Relaxed structures: YInN2

In YInN2 at 3 GPa, every In atom was replaced by Al or Ga. Each began in the structure of YInN2, and the atoms and the lattice relaxed at 3 GPa within its symmetry.

YAlN2 (P4/mmm), at 3 GPa, relaxed in PBE (VASP):
{"group": "P4/mmm", "cell": {"a": 3.249, "c": 4.564}, "sites": [["Al", "1a", 0, 0, 0], ["N", "1b", 0, 0, 0.5], ["N", "1c", 0.5, 0.5, 0], ["Y", "1d", 0.5, 0.5, 0.5]]}

YGaN2 (P4/mmm), at 3 GPa, relaxed in PBE (VASP):
{"group": "P4/mmm", "cell": {"a": 3.302, "c": 4.636}, "sites": [["Ga", "1a", 0, 0, 0], ["N", "1b", 0, 0, 0.5], ["N", "1c", 0.5, 0.5, 0], ["Y", "1d", 0.5, 0.5, 0.5]]}
